Relaxed structures: BaSeS

In BaSeS, one S atom in 8 was replaced by As or Br. All runs used one cell of 24 atoms, in which the atoms and the lattice relaxed.

BaSeS (Cc), relaxed in PBE (VASP):
{"group": "Cc", "cell": {"a": 9.533, "b": 4.942, "c": 9.315, "beta": 117.6}, "sites": [["Ba", "4a", 0.4997, 0.3652, 0.751], ["S", "4a", 0.3424, 0.1308, 0.9768], ["Se", "4a", 0.1579, 0.3618, 0.0223]]}

As substituting for S in BaSeS (Cc), 1 in 8, spin-polarized, relaxed in PBE (VASP):
24
Lattice="-5.2034 0.0419 -8.1687 0.0519 -9.8092 0.0168 -4.5717 4.9126 8.3784" pbc="T T T"
Ba -6.184 -0.52 -6.055
Ba -6.37 -5.624 -5.932
Se -3.991 -4.097 -4.239
Se -3.275 0.243 -4.097
S -6.146 1.808 -3.97
S -5.997 -3.055 -3.914
Ba -3.741 -6.828 -2.205
Ba -8.31 -3.772 -1.701
Ba -4.024 -1.952 -1.704
Se -6.139 -5.578 -0.156
Se -1.411 -3.212 -0.175
Se -1.455 -8.045 -0.108
Se -6.778 -0.903 -0.138
S -3.512 0.656 0.172
S -8.273 3.312 0.165
S -3.351 -4.351 0.254
S -8.42 -2.09 0.9
Ba -6.143 1.663 1.939
Ba -5.736 -3.23 2.213
Se -4.164 -6.125 3.777
Se -3.612 -1.622 4
S -5.647 -0.606 4.281
As -5.85 4.401 5.347
Ba -3.404 1.123 5.876

Br substituting for S in BaSeS (Cc), 1 in 8, relaxed in PBE (VASP):
24
Lattice="-5.2497 0.0664 -8.191 0.1248 -9.9024 -0.0004 -4.4489 5.0064 8.2826" pbc="T T T"
Ba -6.22 -5.528 -6.2
Ba -6.327 -0.547 -6.094
Se -3.974 -4.172 -4.258
Se -3.913 -9.118 -4.212
S -5.965 -3.084 -3.919
S -6.246 1.953 -3.888
Ba -3.685 -6.693 -2.046
Ba -8.388 -4.248 -1.988
Ba -3.824 -1.745 -1.974
Se -1.315 -8.114 -0.266
Se -1.408 -3.081 -0.211
Se -6.139 -5.571 -0.072
Se -6.273 -0.589 -0.13
S -8.218 -1.755 0.248
S -3.399 0.688 0.211
S -3.354 -4.215 0.255
S -8.234 3.216 0.335
Ba -5.937 -3.007 2.081
Ba -5.801 1.843 2.127
Se -3.134 -6.861 3.997
Se -3.626 -1.77 3.995
Br -5.854 4.412 4.322
S -5.574 -0.613 4.354
Ba -3.328 0.71 6.237
